Relaxed structures: SiC

In SiC, every Si atom was replaced by Ge or Sn. Each began in the structure of SiC, and the atoms and the lattice relaxed within its symmetry.

SiC (Pnnm), relaxed in PBEsol (GPAW):
{"group": "Pnnm", "cell": {"a": 5.093, "b": 5.555, "c": 3.074}, "sites": [["C", "4g", 0.032, 0.8606, 0.5], ["Si", "4g", 0.0932, 0.3061, 0]]}

SiC (Pnnm), relaxed in revPBE+D3(BJ) (VASP):
{"group": "Pnnm", "cell": {"a": 5.055, "b": 5.521, "c": 3.051}, "sites": [["C", "4g", 0.033, 0.8594, 0.5], ["Si", "4g", 0.0923, 0.3067, 0]]}

GeC (Pnnm), relaxed in PBEsol (GPAW):
{"group": "Pnnm", "cell": {"a": 5.335, "b": 5.688, "c": 3.222}, "sites": [["C", "4g", 0.0276, 0.8672, 0.5], ["Ge", "4g", 0.0976, 0.3061, 0]]}

SnC (Pnnm), relaxed in PBEsol (GPAW):
{"group": "Pnnm", "cell": {"a": 5.858, "b": 6.245, "c": 3.528}, "sites": [["C", "4g", 0.0189, 0.8807, 0.5], ["Sn", "4g", 0.1084, 0.2983, 0]]}

SnC (Pnnm), relaxed in revPBE+D3(BJ) (VASP):
{"group": "Pnnm", "cell": {"a": 5.88, "b": 6.279, "c": 3.543}, "sites": [["C", "4g", 0.0186, 0.8811, 0.5], ["Sn", "4g", 0.1082, 0.2987, 0]]}

GeC (Pnnm), held on the lattice of SiC, relaxed in PBEsol (GPAW):
{"group": "Pnnm", "cell": {"a": 5.093, "b": 5.555, "c": 3.074}, "sites": [["C", "4g", 0.0282, 0.8673, 0.5], ["Ge", "4g", 0.0963, 0.3081, 0]]}
